Relaxed structures: HfTiS4

In HfTiS4, every Ti atom was replaced by Zr or Sn. Each began in the structure of HfTiS4, and the atoms and the lattice relaxed within its symmetry.

HfTiS4 (P-3m1), relaxed in r2SCAN+D3(BJ) (our DFT code):
{"group": "P-3m1", "cell": {"a": 3.529, "c": 46.16}, "sites": [["Hf", "2c", 0, 0, 0.3073], ["Hf", "2c", 0, 0, 0.4358], ["S", "2d", "1/3", "2/3", 0.0901], ["S", "2d", "1/3", "2/3", 0.2114], ["S", "2d", "1/3", "2/3", 0.3393], ["S", "2d", "1/3", "2/3", 0.4678], ["S", "2d", "1/3", "2/3", 0.5963], ["S", "2d", "1/3", "2/3", 0.7248], ["S", "2d", "1/3", "2/3", 0.8472], ["S", "2d", "1/3", "2/3", 0.9686], ["Ti", "2c", 0, 0, 0.0607], ["Ti", "2c", 0, 0, 0.1821]]}

HfTiS4 (P-3m1), relaxed in rVV10 (our DFT code):
{"group": "P-3m1", "cell": {"a": 3.568, "c": 46.123}, "sites": [["Hf", "2c", 0, 0, 0.3072], ["Hf", "2c", 0, 0, 0.4357], ["S", "2d", "1/3", "2/3", 0.0904], ["S", "2d", "1/3", "2/3", 0.2118], ["S", "2d", "1/3", "2/3", 0.3397], ["S", "2d", "1/3", "2/3", 0.4682], ["S", "2d", "1/3", "2/3", 0.5967], ["S", "2d", "1/3", "2/3", 0.7252], ["S", "2d", "1/3", "2/3", 0.8476], ["S", "2d", "1/3", "2/3", 0.969], ["Ti", "2c", 0, 0, 0.0607], ["Ti", "2c", 0, 0, 0.1821]]}

HfTiS4 (P-3m1), relaxed in r2SCAN+rVV10 (VASP):
{"group": "P-3m1", "cell": {"a": 3.53, "c": 46.274}, "sites": [["Hf", "2c", 0, 0, 0.3075], ["Hf", "2c", 0, 0, 0.4358], ["S", "2d", "1/3", "2/3", 0.0901], ["S", "2d", "1/3", "2/3", 0.2117], ["S", "2d", "1/3", "2/3", 0.3394], ["S", "2d", "1/3", "2/3", 0.4677], ["S", "2d", "1/3", "2/3", 0.5961], ["S", "2d", "1/3", "2/3", 0.7244], ["S", "2d", "1/3", "2/3", 0.8469], ["S", "2d", "1/3", "2/3", 0.9686], ["Ti", "2c", 0, 0, 0.0608], ["Ti", "2c", 0, 0, 0.1824]]}

HfZrS4 (P-3m1), relaxed in r2SCAN+D3(BJ) (our DFT code):
{"group": "P-3m1", "cell": {"a": 3.651, "c": 46.876}, "sites": [["Hf", "2c", 0, 0, 0.3125], ["Hf", "2c", 0, 0, 0.4375], ["S", "2d", "1/3", "2/3", 0.0934], ["S", "2d", "1/3", "2/3", 0.2184], ["S", "2d", "1/3", "2/3", 0.3429], ["S", "2d", "1/3", "2/3", 0.4679], ["S", "2d", "1/3", "2/3", 0.5929], ["S", "2d", "1/3", "2/3", 0.718], ["S", "2d", "1/3", "2/3", 0.8435], ["S", "2d", "1/3", "2/3", 0.9684], ["Zr", "2c", 0, 0, 0.0625], ["Zr", "2c", 0, 0, 0.1875]]}

HfZrS4 (P-3m1), relaxed in rVV10 (our DFT code):
{"group": "P-3m1", "cell": {"a": 3.687, "c": 46.737}, "sites": [["Hf", "2c", 0, 0, 0.3125], ["Hf", "2c", 0, 0, 0.4375], ["S", "2d", "1/3", "2/3", 0.0939], ["S", "2d", "1/3", "2/3", 0.2189], ["S", "2d", "1/3", "2/3", 0.3435], ["S", "2d", "1/3", "2/3", 0.4685], ["S", "2d", "1/3", "2/3", 0.5934], ["S", "2d", "1/3", "2/3", 0.7184], ["S", "2d", "1/3", "2/3", 0.8438], ["S", "2d", "1/3", "2/3", 0.9689], ["Zr", "2c", 0, 0, 0.0625], ["Zr", "2c", 0, 0, 0.1875]]}

HfSnS4 (P-3m1), relaxed in r2SCAN+D3(BJ) (our DFT code):
{"group": "P-3m1", "cell": {"a": 3.646, "c": 47.329}, "sites": [["Hf", "2c", 0, 0, 0.3145], ["Hf", "2c", 0, 0, 0.4382], ["S", "2d", "1/3", "2/3", 0.0943], ["S", "2d", "1/3", "2/3", 0.2206], ["S", "2d", "1/3", "2/3", 0.3447], ["S", "2d", "1/3", "2/3", 0.4684], ["S", "2d", "1/3", "2/3", 0.592], ["S", "2d", "1/3", "2/3", 0.7157], ["S", "2d", "1/3", "2/3", 0.8414], ["S", "2d", "1/3", "2/3", 0.9677], ["Sn", "2c", 0, 0, 0.0633], ["Sn", "2c", 0, 0, 0.1896]]}

HfSnS4 (P-3m1), relaxed in rVV10 (our DFT code):
{"group": "P-3m1", "cell": {"a": 3.703, "c": 46.849}, "sites": [["Hf", "2c", 0, 0, 0.3142], ["Hf", "2c", 0, 0, 0.4381], ["S", "2d", "1/3", "2/3", 0.0952], ["S", "2d", "1/3", "2/3", 0.2212], ["S", "2d", "1/3", "2/3", 0.3449], ["S", "2d", "1/3", "2/3", 0.4688], ["S", "2d", "1/3", "2/3", 0.5926], ["S", "2d", "1/3", "2/3", 0.7165], ["S", "2d", "1/3", "2/3", 0.843], ["S", "2d", "1/3", "2/3", 0.969], ["Sn", "2c", 0, 0, 0.0631], ["Sn", "2c", 0, 0, 0.1891]]}

HfSnS4 (P-3m1), relaxed in r2SCAN+rVV10 (VASP):
{"group": "P-3m1", "cell": {"a": 3.641, "c": 47.339}, "sites": [["Hf", "2c", 0, 0, 0.3146], ["Hf", "2c", 0, 0, 0.4382], ["S", "2d", "1/3", "2/3", 0.0943], ["S", "2d", "1/3", "2/3", 0.2208], ["S", "2d", "1/3", "2/3", 0.3447], ["S", "2d", "1/3", "2/3", 0.4684], ["S", "2d", "1/3", "2/3", 0.5919], ["S", "2d", "1/3", "2/3", 0.7156], ["S", "2d", "1/3", "2/3", 0.8414], ["S", "2d", "1/3", "2/3", 0.9678], ["Sn", "2c", 0, 0, 0.0633], ["Sn", "2c", 0, 0, 0.1897]]}

HfSnS4 (P-3m1), held on the lattice of HfTiS4, relaxed in r2SCAN+D3(BJ) (our DFT code) (doubtful):
{"group": "P-3m1", "cell": {"a": 3.53, "c": 46.143}, "sites": [["Hf", "2c", 0, 0, 0.3142], ["Hf", "2c", 0, 0, 0.4381], ["S", "2d", "1/3", "2/3", 0.0956], ["S", "2d", "1/3", "2/3", 0.2218], ["S", "2d", "1/3", "2/3", 0.3461], ["S", "2d", "1/3", "2/3", 0.47], ["S", "2d", "1/3", "2/3", 0.5938], ["S", "2d", "1/3", "2/3", 0.7177], ["S", "2d", "1/3", "2/3", 0.8431], ["S", "2d", "1/3", "2/3", 0.9693], ["Sn", "2c", 0, 0, 0.0631], ["Sn", "2c", 0, 0, 0.1893]]}

HfSnS4 (P-3m1), held on the lattice of HfTiS4, relaxed in rVV10 (our DFT code):
{"group": "P-3m1", "cell": {"a": 3.568, "c": 46.139}, "sites": [["Hf", "2c", 0, 0, 0.3143], ["Hf", "2c", 0, 0, 0.4381], ["S", "2d", "1/3", "2/3", 0.0964], ["S", "2d", "1/3", "2/3", 0.2227], ["S", "2d", "1/3", "2/3", 0.3466], ["S", "2d", "1/3", "2/3", 0.4704], ["S", "2d", "1/3", "2/3", 0.5941], ["S", "2d", "1/3", "2/3", 0.718], ["S", "2d", "1/3", "2/3", 0.8439], ["S", "2d", "1/3", "2/3", 0.9702], ["Sn", "2c", 0, 0, 0.0631], ["Sn", "2c", 0, 0, 0.1894]]}
